Relaxed structures: Eu4Sb2O

Biaxial strain was applied to Eu4Sb2O in the (001) plane. Positive strain is tensile. The atoms and the rest of the lattice relaxed, so that the only stress is the imposed one.

Eu4Sb2O (I4/mmm), spin-polarized, relaxed in PBEsol (VASP):
{"group": "I4/mmm", "cell": {"a": 4.766, "c": 16.49}, "sites": [["Eu", "4c", 0, 0.5, 0], ["Eu", "4e", 0, 0, 0.1659], ["O", "2a", 0, 0, 0], ["Sb", "4e", 0, 0, 0.3615]]}

Eu4Sb2O (I4/mmm), +0.8% biaxial strain in the (001) plane, spin-polarized, relaxed in PBEsol (VASP):
{"group": "I4/mmm", "cell": {"a": 4.804, "c": 16.411}, "sites": [["Eu", "4c", 0, 0.5, 0], ["Eu", "4e", 0, 0, 0.1652], ["O", "2a", 0, 0, 0], ["Sb", "4e", 0, 0, 0.3617]]}

Eu4Sb2O (I4/mmm), +1.6% biaxial strain in the (001) plane, spin-polarized, relaxed in PBEsol (VASP):
{"group": "I4/mmm", "cell": {"a": 4.842, "c": 16.342}, "sites": [["Eu", "4c", 0, 0.5, 0], ["Eu", "4e", 0, 0, 0.1646], ["O", "2a", 0, 0, 0], ["Sb", "4e", 0, 0, 0.362]]}

Eu4Sb2O (I4/mmm), +2.4% biaxial strain in the (001) plane, spin-polarized, relaxed in PBEsol (VASP):
{"group": "I4/mmm", "cell": {"a": 4.88, "c": 16.265}, "sites": [["Eu", "4c", 0, 0.5, 0], ["Eu", "4e", 0, 0, 0.1639], ["O", "2a", 0, 0, 0], ["Sb", "4e", 0, 0, 0.3623]]}

Eu4Sb2O (I4/mmm), +2.4% biaxial strain in the (001) plane, other dimensions held, spin-polarized, relaxed in PBEsol (VASP):
{"group": "I4/mmm", "cell": {"a": 4.88, "c": 16.49}, "sites": [["Eu", "4c", 0, 0.5, 0], ["Eu", "4e", 0, 0, 0.1644], ["O", "2a", 0, 0, 0], ["Sb", "4e", 0, 0, 0.3625]]}
